Na2Nb2O3Te3 (R3m)

This crystal was built from Na2Ta2O3S3 (R3; itself made from LiNbO3 by substitution) by replacing Ta by Nb, then replacing S by Te.

How was it computed?
Structure relaxed by PBE in a DFT program. Relaxed separately: the machine-learned potential MACE-MPA-0.

Computing times, on virtual CPUs of a shared Intel Xeon (Granite Rapids) server
Method | k-points | One run
PBE | 7×7×7 | 3.7 min on 1 CPU
r2SCAN+D3(BJ) | 7×7×7 | 3.8 min on 1 CPU
HSE06 | 4×4×4 | 2.4 min on 6 CPUs
MACE-MPA-0 | n/a | under 1 s on 1 CPU
One run is the wall time to compute the 10-atom cell from scratch, at fixed geometry with those k-points, plus any analysis of its bands, orbitals and charges, which differs between methods.

A machine-learned potential finds that this structure, once disturbed, distorts and gains at least 25 meV per atom. The density of states is a broadened average over interpolated bands, and can be 20% or more from the value at the Fermi level itself.

What does the calculation predict?
Formation energy (eV/atom): PBE gives −1.194, MACE-MPA-0 gives −1.319
Volume per atom (Å³): PBE gives 21.50, MACE-MPA-0 gives 21.55
Density of states at E_F (states/eV per atom): PBE gives 0.37

It has no band gap in PBE, and the states at the Fermi level are mainly Nb d. With 9×9×9 k-points in place of 7×7×7, PBE gives a density of states at E_F of 0.43 states/eV per atom.

What is known of its stability?
At 0 K, MACE-MPA-0 finds it unstable, with imaginary vibration at the zone centre (down to 73i cm⁻¹).

Where are the atoms?
{"space_group": "R3m (No. 160, hexagonal axes)", "abc_angstrom": [6.397, 6.397, 18.2], "angles": [90, 90, 120], "sites": [["O", "9b", 0.5009, 0.0017, 0.2406], ["Na", "3a", 0, 0, 0.2428], ["Na", "3a", 0, 0, 0.7709], ["Te", "9b", 0.1669, 0.3337, 0.0747], ["Nb", "3a", 0, 0, 0.9483], ["Nb", "3a", 0, 0, 0.5358]]}